Relaxed structures: Pt10NiPd

In Pt10NiPd, every Pd atom was replaced by Fe, Co or Cu. Each began in the structure of Pt10NiPd, and the atoms and the lattice relaxed within its symmetry.

Pt10NiPd (P2/m), spin-polarized, relaxed in HSE06 (doubtful):
{"group": "P2/m", "cell": {"a": 5.421, "b": 4.722, "c": 7.236, "beta": 101.1}, "sites": [["Ni", "1d", 0.5, 0, 0], ["Pd", "1a", 0, 0, 0], ["Pt", "2m", 0.1734, 0, 0.6783], ["Pt", "2m", 0.3314, 0, 0.3316], ["Pt", "2n", 0.0813, 0.5, 0.3309], ["Pt", "2n", 0.2532, 0.5, 0.001], ["Pt", "2n", 0.4181, 0.5, 0.6689]]}

Pt10FeNi (P2/m), spin-polarized, not the ground state, unstable to distortion according to a learned potential, relaxed in PBEsol:
{"group": "P2/m", "cell": {"a": 5.39, "b": 4.669, "c": 7.134, "beta": 100.95}, "sites": [["Fe", "1a", 0, 0, 0], ["Ni", "1d", 0.5, 0, 0], ["Pt", "2m", 0.1703, 0, 0.6781], ["Pt", "2m", 0.3299, 0, 0.317], ["Pt", "2n", 0.083, 0.5, 0.3319], ["Pt", "2n", 0.251, 0.5, 0], ["Pt", "2n", 0.4171, 0.5, 0.6686]]}

Pt10FeNi (P2/m), spin-polarized, not the ground state, unstable to distortion according to a learned potential, relaxed in HSE06 (doubtful):
{"group": "P2/m", "cell": {"a": 5.477, "b": 4.698, "c": 7.145, "beta": 101.03}, "sites": [["Fe", "1a", 0, 0, 0], ["Ni", "1d", 0.5, 0, 0], ["Pt", "2m", 0.1716, 0, 0.684], ["Pt", "2m", 0.3298, 0, 0.3156], ["Pt", "2n", 0.0833, 0.5, 0.3329], ["Pt", "2n", 0.2489, 0.5, 0], ["Pt", "2n", 0.4171, 0.5, 0.6681]]}

Pt10CoNi (P2/m), spin-polarized, not the ground state, unstable to distortion according to a learned potential, relaxed in PBEsol:
{"group": "P2/m", "cell": {"a": 5.375, "b": 4.664, "c": 7.122, "beta": 100.89}, "sites": [["Co", "1a", 0, 0, 0], ["Ni", "1d", 0.5, 0, 0], ["Pt", "2m", 0.1699, 0, 0.679], ["Pt", "2m", 0.3296, 0, 0.3175], ["Pt", "2n", 0.0831, 0.5, 0.3317], ["Pt", "2n", 0.2498, 0.5, 0.9999], ["Pt", "2n", 0.4171, 0.5, 0.6687]]}

Pt10CoNi (P2/m), spin-polarized, not the ground state, unstable to distortion according to a learned potential, relaxed in HSE06:
{"group": "P2/m", "cell": {"a": 5.444, "b": 4.7, "c": 7.169, "beta": 100.97}, "sites": [["Co", "1a", 0, 0, 0], ["Ni", "1d", 0.5, 0, 0], ["Pt", "2m", 0.1716, 0, 0.6831], ["Pt", "2m", 0.3299, 0, 0.3162], ["Pt", "2n", 0.0826, 0.5, 0.3303], ["Pt", "2n", 0.2517, 0.5, 0.9999], ["Pt", "2n", 0.4171, 0.5, 0.6687]]}

Pt10CuNi (P2/m), spin-polarized, unstable to distortion according to a learned potential, relaxed in PBEsol:
{"group": "P2/m", "cell": {"a": 5.388, "b": 4.661, "c": 7.119, "beta": 100.9}, "sites": [["Cu", "1a", 0, 0, 0], ["Ni", "1d", 0.5, 0, 0], ["Pt", "2m", 0.1699, 0, 0.6774], ["Pt", "2m", 0.3311, 0, 0.3197], ["Pt", "2n", 0.0828, 0.5, 0.3304], ["Pt", "2n", 0.252, 0.5, 0.9998], ["Pt", "2n", 0.4168, 0.5, 0.6683]]}

Pt10CuNi (P2/m), spin-polarized, unstable to distortion according to a learned potential, relaxed in HSE06:
{"group": "P2/m", "cell": {"a": 5.408, "b": 4.689, "c": 7.184, "beta": 100.95}, "sites": [["Cu", "1a", 0, 0, 0], ["Ni", "1d", 0.5, 0, 0], ["Pt", "2m", 0.1713, 0, 0.6817], ["Pt", "2m", 0.3305, 0, 0.3208], ["Pt", "2n", 0.0826, 0.5, 0.3294], ["Pt", "2n", 0.2505, 0.5, 0.9999], ["Pt", "2n", 0.417, 0.5, 0.6692]]}
